Relaxed structures: Ta2NbCN2

Films of Ta2NbCN2 with (010) faces were cut to different thicknesses. Each has the bulk's composition, and bare surfaces. Indices refer to the conventional cell of the ordered crystal (Amm2). On the hexagonal axes of the simpler crystal in which C and N aren't told apart, (010) is of the type {10-10}. The in-plane lattice was held at the bulk's, and all atoms relaxed.

Ta2NbCN2 (Amm2), relaxed in r2SCAN (VASP):
{"group": "Amm2", "cell": {"a": 2.92, "b": 9.201, "c": 5.211}, "sites": [["C", "2a", 0, 0, 0.3926], ["N", "4d", 0, 0.1963, 0.8063], ["Nb", "2a", 0, 0, 0.9933], ["Ta", "4e", 0.5, 0.1656, 0.5007]]}

The (010) surface of Ta2NbCN2 (Amm2), 4.6 Å film, relaxed in r2SCAN (VASP):
6
Lattice="2.9199 0 0 0 5.211 0 0 0 16.5998" pbc="T T F"
N 0 3.754 6.436
Ta 1.46 4.971 6.894
C 0 0.65 8.3
Nb 0 2.744 8.3
Ta 1.46 4.971 9.706
N 0 3.754 10.164

The (010) surface of Ta2NbCN2 (Amm2), 4.6 Å film, relaxed in PBEsol (Quantum ESPRESSO):
6
Lattice="2.9021 0 0 0 5.174 0 0 0 16.5998" pbc="T T F"
N 0 3.702 6.478
Ta 1.451 4.969 6.911
C 0 0.64 8.3
Nb 0 2.714 8.3
Ta 1.451 4.969 9.689
N 0 3.702 10.121

The (010) surface of Ta2NbCN2 (Amm2), 9.2 Å film, relaxed in r2SCAN (VASP):
12
Lattice="2.9199 0 0 0 5.211 0 0 0 21.1752" pbc="T T F"
N 0 3.695 6.453
Ta 1.46 4.926 6.901
C 0 0.602 8.264
Nb 0 2.691 8.289
Ta 1.46 0.054 9.821
N 0 3.665 10.091
N 0 1.059 11.084
Ta 1.46 2.659 11.354
Nb 0 0.086 12.886
C 0 3.208 12.911
Ta 1.46 2.321 14.274
N 0 1.09 14.722

The (010) surface of Ta2NbCN2 (Amm2), 9.2 Å film, relaxed in PBEsol (Quantum ESPRESSO):
12
Lattice="2.9021 0 0 0 5.174 0 0 0 21.1752" pbc="T T F"
N 0 3.655 6.487
Ta 1.451 4.919 6.92
C 0 0.584 8.279
Nb 0 2.671 8.299
Ta 1.451 0.05 9.832
N 0 3.642 10.101
N 0 1.055 11.074
Ta 1.451 2.637 11.343
Nb 0 0.084 12.876
C 0 3.171 12.896
Ta 1.451 2.332 14.255
N 0 1.068 14.688

The (010) surface of Ta2NbCN2 (Amm2), 13.7 Å film, relaxed in r2SCAN (VASP):
18
Lattice="2.9199 0 0 0 5.211 0 0 0 25.7506" pbc="T T F"
N 0 3.668 6.441
Ta 1.46 4.899 6.894
C 0 0.584 8.246
Nb 0 2.678 8.285
Ta 1.46 0.041 9.808
N 0 3.646 10.079
N 0 1.053 11.065
Ta 1.46 2.638 11.355
Nb 0 0.07 12.875
C 0 3.204 12.875
Ta 1.46 2.638 14.396
N 0 1.053 14.685
N 0 3.646 15.672
Ta 1.46 0.041 15.943
C 0 0.584 17.505
Nb 0 2.678 17.466
Ta 1.46 4.899 18.857
N 0 3.668 19.31

The (010) surface of Ta2NbCN2 (Amm2), 13.7 Å film, relaxed in PBEsol (Quantum ESPRESSO):
18
Lattice="2.9021 0 0 0 5.174 0 0 0 25.7506" pbc="T T F"
N 0 3.639 6.484
Ta 1.451 4.898 6.927
C 0 0.568 8.28
Nb 0 2.66 8.303
Ta 1.451 0.035 9.831
N 0 3.621 10.1
N 0 1.044 11.073
Ta 1.451 2.616 11.357
Nb 0 0.065 12.875
C 0 3.167 12.875
Ta 1.451 2.616 14.394
N 0 1.044 14.677
N 0 3.621 15.65
Ta 1.451 0.035 15.92
Nb 0 2.66 17.448
C 0 0.568 17.471
Ta 1.451 4.898 18.824
N 0 3.639 19.267

The (010) surface of Ta2NbCN2 (Amm2), 18.3 Å film, relaxed in r2SCAN (VASP):
24
Lattice="2.9199 0 0 0 5.211 0 0 0 30.326" pbc="T T F"
N 0 3.651 6.424
Ta 1.46 4.88 6.876
C 0 0.575 8.228
Nb 0 2.67 8.276
Ta 1.46 0.035 9.793
N 0 3.642 10.067
N 0 1.05 11.048
Ta 1.46 2.634 11.342
Nb 0 0.062 12.858
C 0 3.193 12.865
Ta 1.46 2.629 14.389
N 0 1.033 14.666
N 0 3.639 15.66
Ta 1.46 0.024 15.937
C 0 0.587 17.461
Nb 0 2.667 17.468
Ta 1.46 0.028 18.984
N 0 3.656 19.278
N 0 1.037 20.259
Ta 1.46 2.641 20.533
Nb 0 0.064 22.05
C 0 3.181 22.098
Ta 1.46 2.275 23.45
N 0 1.046 23.902

The (010) surface of Ta2NbCN2 (Amm2), 18.3 Å film, relaxed in PBEsol (Quantum ESPRESSO):
24
Lattice="2.9021 0 0 0 5.174 0 0 0 30.326" pbc="T T F"
N 0 3.634 6.48
Ta 1.451 4.889 6.925
C 0 0.563 8.28
Nb 0 2.655 8.304
Ta 1.451 0.027 9.832
N 0 3.613 10.102
N 0 1.039 11.072
Ta 1.451 2.609 11.36
Nb 0 0.055 12.874
C 0 3.156 12.878
Ta 1.451 2.605 14.398
N 0 1.025 14.674
N 0 3.612 15.652
Ta 1.451 0.018 15.928
C 0 0.569 17.448
Nb 0 2.642 17.452
Ta 1.451 0.022 18.966
N 0 3.626 19.254
N 0 1.026 20.224
Ta 1.451 2.614 20.494
Nb 0 0.068 22.022
C 0 3.15 22.046
Ta 1.451 2.302 23.401
N 0 1.047 23.846
